Relaxed structures: MgHfO3

In MgHfO3, every Hf atom was replaced by Ti, Zr or Sn. Each began in the structure of MgHfO3, and the atoms and the lattice relaxed within its symmetry.

MgTiO3 (I4/mcm), held on the lattice of MgHfO3, relaxed in PBE (Quantum ESPRESSO):
{"group": "I4/mcm", "cell": {"a": 5.579, "c": 7.976}, "sites": [["Mg", "4b", 0, 0.5, 0.25], ["O", "4a", 0, 0, 0.25], ["O", "8h", 0.1755, 0.3245, 0], ["Ti", "4c", 0, 0, 0]]}
